Cubic FeCoPd2 from first principles

FeCoPd2 was built from FeCoNi2 (Fm-3m; itself made from Ni3Fe by substitution) by replacing Ni by Pd.

Method
VASP relaxed the cell in PBEsol, with PBE PAW potentials (Fe, Co, Pd), a 500 eV cutoff, Gaussian smearing of 0.1 eV. A copy was also relaxed with the machine-learned potential MACE-MPA-0.

Computing times, on virtual CPUs of a shared server
Method | k-points | One run
PBEsol (VASP) | 12×12×12 | 1.7 min on 1 CPU
MACE-MPA-0 | n/a | under 1 s on 1 CPU
One run is the wall time to compute the 4-atom cell from scratch, at fixed geometry with those k-points, plus any analysis of its bands, orbitals and charges, which differs between methods.

A machine-learned potential finds that this structure, once disturbed, distorts and gains at least 139 meV per atom. The density of states is a broadened average over interpolated bands, and can be 20% or more from the value at the Fermi level itself. The Fermi velocity is from interpolated bands, which at times puts it 10 to 20% too low. Bulk FeCoPd2 was computed with parallel spins. At its relaxed geometry under PBEsol, the lower of two antiparallel starts ends within 15 meV per magnetic atom, so the true order is left open.

Structure
data_FeCoPd2
_symmetry_space_group_name_H-M 'Fm-3m'
_symmetry_Int_Tables_number 225
_cell_length_a 5.947
_cell_length_b 5.947
_cell_length_c 5.947
_cell_angle_alpha 90
_cell_angle_beta 90
_cell_angle_gamma 90
loop_
_atom_site_label
_atom_site_fract_x
_atom_site_fract_y
_atom_site_fract_z
Fe1 0 0 0
Co1 0 0 0.5
Pd1 0.25 0.25 0.25

Stability
At 0 K, MACE-MPA-0 finds it unstable against strain. In PBEsol it is unstable against its elements.

Properties
Property | Method and value
Formation energy (eV/atom) | PBEsol gives 0.151, MACE-MPA-0 gives 0.101
Spin moment per atom (μB) | PBEsol gives 1.39
Volume per atom (Å³) | PBEsol gives 13.14, MACE-MPA-0 gives 14.12
Density of states at E_F (states/eV per atom) | PBEsol gives 1.57
Mean Fermi velocity (10⁵ m/s) | PBEsol gives 2.2

It has no band gap in PBEsol, and the states at the Fermi level are mainly Co d and Fe d.